Relaxed structures: Mg3Nb2O8

A uniaxial stress strained Mg3Nb2O8 along [001]. Positive strain is tensile. Indices refer to the conventional cell of the ordered crystal (C2/m). The atoms and the rest of the lattice relaxed, so that the only stress is the imposed one.

Mg3Nb2O8 (C2/m), relaxed in LDA (VASP):
{"group": "C2/m", "cell": {"a": 10.455, "b": 6.016, "c": 5.114, "beta": 112.01}, "sites": [["Mg", "2a", 0, 0, 0], ["Mg", "4h", 0, 0.2563, 0.5], ["Nb", "4i", 0.19, 0.5, 0.1573], ["O", "4i", 0.1137, 0, 0.7459], ["O", "4i", 0.1152, 0.5, 0.7668], ["O", "8j", 0.1182, 0.2475, 0.2595]]}

Mg3Nb2O8 (C2/m), relaxed in HISS (our DFT code):
{"group": "C2/m", "cell": {"a": 10.455, "b": 6.053, "c": 5.15, "beta": 111.69}, "sites": [["Mg", "2a", 0, 0, 0], ["Mg", "4h", 0, 0.2571, 0.5], ["Nb", "4i", 0.1888, 0.5, 0.1529], ["O", "4i", 0.1167, 0.5, 0.7722], ["O", "4i", 0.117, 0, 0.745], ["O", "8j", 0.1182, 0.2539, 0.2544]]}

Mg3Nb2O8 (C2/m), -1.5% uniaxial strain along [001], relaxed in HSE06 (our DFT code):
{"group": "C2/m", "cell": {"a": 10.469, "b": 6.108, "c": 5.101, "beta": 111.17}, "sites": [["Mg", "2a", 0, 0, 0], ["Mg", "4h", 0, 0.2572, 0.5], ["Nb", "4i", 0.1889, 0.5, 0.1518], ["O", "4i", 0.1166, 0, 0.7442], ["O", "4i", 0.1171, 0.5, 0.7681], ["O", "8j", 0.1182, 0.254, 0.253]]}

Mg3Nb2O8 (C2/m), -1.5% uniaxial strain along [001], relaxed in PBEsol (our DFT code):
{"group": "C2/m", "cell": {"a": 10.455, "b": 6.111, "c": 5.107, "beta": 111.2}, "sites": [["Mg", "2a", 0, 0, 0], ["Mg", "4h", 0, 0.2573, 0.5], ["Nb", "4i", 0.189, 0.5, 0.1513], ["O", "4i", 0.1157, 0, 0.7438], ["O", "4i", 0.1171, 0.5, 0.7658], ["O", "8j", 0.1186, 0.2522, 0.2536]]}

Mg3Nb2O8 (C2/m), -1.5% uniaxial strain along [001], relaxed in r2SCAN (our DFT code):
{"group": "C2/m", "cell": {"a": 10.496, "b": 6.1, "c": 5.095, "beta": 111.37}, "sites": [["Mg", "2a", 0, 0, 0], ["Mg", "4h", 0, 0.2571, 0.5], ["Nb", "4i", 0.1897, 0.5, 0.1545], ["O", "4i", 0.1156, 0, 0.7445], ["O", "4i", 0.1169, 0.5, 0.7672], ["O", "8j", 0.1185, 0.2518, 0.2551]]}

Mg3Nb2O8 (C2/m), -1.5% uniaxial strain along [001], relaxed in LDA (VASP):
{"group": "C2/m", "cell": {"a": 10.496, "b": 6.035, "c": 5.037, "beta": 112.05}, "sites": [["Mg", "2a", 0, 0, 0], ["Mg", "4h", 0, 0.2566, 0.5], ["Nb", "4i", 0.1914, 0.5, 0.1629], ["O", "4i", 0.1137, 0, 0.7463], ["O", "4i", 0.1154, 0.5, 0.7671], ["O", "8j", 0.1187, 0.2469, 0.2612]]}

Mg3Nb2O8 (C2/m), -1.5% uniaxial strain along [001], relaxed in HISS (our DFT code):
{"group": "C2/m", "cell": {"a": 10.474, "b": 6.076, "c": 5.072, "beta": 111.5}, "sites": [["Mg", "2a", 0, 0, 0], ["Mg", "4h", 0, 0.2573, 0.5], ["Nb", "4i", 0.1897, 0.5, 0.1561], ["O", "4i", 0.1168, 0, 0.745], ["O", "4i", 0.117, 0.5, 0.7709], ["O", "8j", 0.1185, 0.2537, 0.2552]]}

Mg3Nb2O8 (C2/m), -3% uniaxial strain along [001], relaxed in HSE06 (our DFT code):
{"group": "C2/m", "cell": {"a": 10.487, "b": 6.135, "c": 5.024, "beta": 110.96}, "sites": [["Mg", "2a", 0, 0, 0], ["Mg", "4h", 0, 0.2575, 0.5], ["Nb", "4i", 0.1898, 0.5, 0.1547], ["O", "4i", 0.1165, 0, 0.7438], ["O", "4i", 0.1175, 0.5, 0.7664], ["O", "8j", 0.1185, 0.2538, 0.2532]]}

Mg3Nb2O8 (C2/m), -3% uniaxial strain along [001], relaxed in PBEsol (our DFT code):
{"group": "C2/m", "cell": {"a": 10.479, "b": 6.137, "c": 5.029, "beta": 111.02}, "sites": [["Mg", "2a", 0, 0, 0], ["Mg", "4h", 0, 0.2576, 0.5], ["Nb", "4i", 0.19, 0.5, 0.1546], ["O", "4i", 0.1156, 0, 0.7432], ["O", "4i", 0.1176, 0.5, 0.7643], ["O", "8j", 0.1188, 0.2521, 0.2537]]}

Mg3Nb2O8 (C2/m), -3% uniaxial strain along [001], relaxed in r2SCAN (our DFT code):
{"group": "C2/m", "cell": {"a": 10.521, "b": 6.124, "c": 5.018, "beta": 111.23}, "sites": [["Mg", "2a", 0, 0, 0], ["Mg", "4h", 0, 0.2574, 0.5], ["Nb", "4i", 0.1907, 0.5, 0.1582], ["O", "4i", 0.1155, 0, 0.7442], ["O", "4i", 0.1173, 0.5, 0.766], ["O", "8j", 0.1187, 0.2516, 0.2556]]}

Mg3Nb2O8 (C2/m), -3% uniaxial strain along [001], relaxed in LDA (VASP):
{"group": "C2/m", "cell": {"a": 10.567, "b": 6.045, "c": 4.961, "beta": 112.48}, "sites": [["Mg", "2a", 0, 0, 0], ["Mg", "4h", 0, 0.2571, 0.5], ["Nb", "4i", 0.1936, 0.5, 0.1727], ["O", "4i", 0.1136, 0, 0.7478], ["O", "4i", 0.1155, 0.5, 0.7701], ["O", "8j", 0.1195, 0.246, 0.265]]}

Mg3Nb2O8 (C2/m), -3% uniaxial strain along [001], relaxed in HISS (our DFT code):
{"group": "C2/m", "cell": {"a": 10.496, "b": 6.1, "c": 4.995, "beta": 111.36}, "sites": [["Mg", "2a", 0, 0, 0], ["Mg", "4h", 0, 0.2576, 0.5], ["Nb", "4i", 0.1908, 0.5, 0.1598], ["O", "4i", 0.1167, 0, 0.7449], ["O", "4i", 0.1174, 0.5, 0.7697], ["O", "8j", 0.1188, 0.2535, 0.2558]]}

Mg3Nb2O8 (C2/m), -4.5% uniaxial strain along [001], relaxed in HSE06 (our DFT code):
{"group": "C2/m", "cell": {"a": 10.509, "b": 6.163, "c": 4.946, "beta": 110.8}, "sites": [["Mg", "2a", 0, 0, 0], ["Mg", "4h", 0, 0.2579, 0.5], ["Nb", "4i", 0.1909, 0.5, 0.1581], ["O", "4i", 0.1163, 0, 0.7432], ["O", "4i", 0.118, 0.5, 0.7648], ["O", "8j", 0.1188, 0.2537, 0.2533]]}

Mg3Nb2O8 (C2/m), -4.5% uniaxial strain along [001], relaxed in PBEsol (our DFT code):
{"group": "C2/m", "cell": {"a": 10.508, "b": 6.164, "c": 4.952, "beta": 110.92}, "sites": [["Mg", "2a", 0, 0, 0], ["Mg", "4h", 0, 0.2581, 0.5], ["Nb", "4i", 0.1911, 0.5, 0.1584], ["O", "4i", 0.1155, 0, 0.7426], ["O", "4i", 0.1182, 0.5, 0.7629], ["O", "8j", 0.1191, 0.2519, 0.2539]]}

Mg3Nb2O8 (C2/m), -4.5% uniaxial strain along [001], relaxed in r2SCAN (our DFT code):
{"group": "C2/m", "cell": {"a": 10.551, "b": 6.15, "c": 4.941, "beta": 111.18}, "sites": [["Mg", "2a", 0, 0, 0], ["Mg", "4h", 0, 0.2578, 0.5], ["Nb", "4i", 0.1919, 0.5, 0.1627], ["O", "4i", 0.1153, 0, 0.7439], ["O", "4i", 0.1177, 0.5, 0.7652], ["O", "8j", 0.1191, 0.2513, 0.2562]]}

Mg3Nb2O8 (C2/m), -4.5% uniaxial strain along [001], relaxed in HISS (our DFT code):
{"group": "C2/m", "cell": {"a": 10.523, "b": 6.125, "c": 4.918, "beta": 111.3}, "sites": [["Mg", "2a", 0, 0, 0], ["Mg", "4h", 0, 0.258, 0.5], ["Nb", "4i", 0.192, 0.5, 0.1641], ["O", "4i", 0.1165, 0, 0.7446], ["O", "4i", 0.1178, 0.5, 0.7687], ["O", "8j", 0.1192, 0.2532, 0.2565]]}

Mg3Nb2O8 (C2/m), -4.5% uniaxial strain along [001], other dimensions held, relaxed in HSE06 (our DFT code):
{"group": "C2/m", "cell": {"a": 10.393, "b": 6.083, "c": 4.946, "beta": 110.56}, "sites": [["Mg", "2a", 0, 0, 0], ["Mg", "4h", 0, 0.2576, 0.5], ["Nb", "4i", 0.191, 0.5, 0.1567], ["O", "4i", 0.1154, 0, 0.743], ["O", "4i", 0.1185, 0.5, 0.7639], ["O", "8j", 0.1193, 0.2509, 0.2541]]}

Mg3Nb2O8 (C2/m), -4.5% uniaxial strain along [001], other dimensions held, relaxed in PBEsol (our DFT code):
{"group": "C2/m", "cell": {"a": 10.373, "b": 6.086, "c": 4.951, "beta": 110.54}, "sites": [["Mg", "2a", 0, 0, 0], ["Mg", "4h", 0, 0.2578, 0.5], ["Nb", "4i", 0.191, 0.5, 0.156], ["O", "4i", 0.1145, 0, 0.7422], ["O", "4i", 0.1186, 0.5, 0.7615], ["O", "8j", 0.1198, 0.249, 0.2544]]}

Mg3Nb2O8 (C2/m), -4.5% uniaxial strain along [001], other dimensions held, relaxed in r2SCAN (our DFT code):
{"group": "C2/m", "cell": {"a": 10.414, "b": 6.077, "c": 4.94, "beta": 110.69}, "sites": [["Mg", "2a", 0, 0, 0], ["Mg", "4h", 0, 0.2575, 0.5], ["Nb", "4i", 0.1917, 0.5, 0.1595], ["O", "4i", 0.1144, 0, 0.7432], ["O", "4i", 0.1182, 0.5, 0.7632], ["O", "8j", 0.1196, 0.2487, 0.256]]}

Mg3Nb2O8 (C2/m), -4.5% uniaxial strain along [001], other dimensions held, relaxed in LDA (VASP):
{"group": "C2/m", "cell": {"a": 10.393, "b": 6.016, "c": 4.883, "beta": 111.14}, "sites": [["Mg", "2a", 0, 0, 0], ["Mg", "4h", 0, 0.2574, 0.5], ["Nb", "4i", 0.1936, 0.5, 0.1682], ["O", "4i", 0.1123, 0, 0.7445], ["O", "4i", 0.1172, 0.5, 0.7633], ["O", "8j", 0.1201, 0.2433, 0.2616]]}

Mg3Nb2O8 (C2/m), -4.5% uniaxial strain along [001], other dimensions held, relaxed in HISS (our DFT code):
{"group": "C2/m", "cell": {"a": 10.392, "b": 6.054, "c": 4.918, "beta": 110.82}, "sites": [["Mg", "2a", 0, 0, 0], ["Mg", "4h", 0, 0.2577, 0.5], ["Nb", "4i", 0.1919, 0.5, 0.1613], ["O", "4i", 0.1156, 0, 0.7441], ["O", "4i", 0.1183, 0.5, 0.767], ["O", "8j", 0.1197, 0.2506, 0.2563]]}
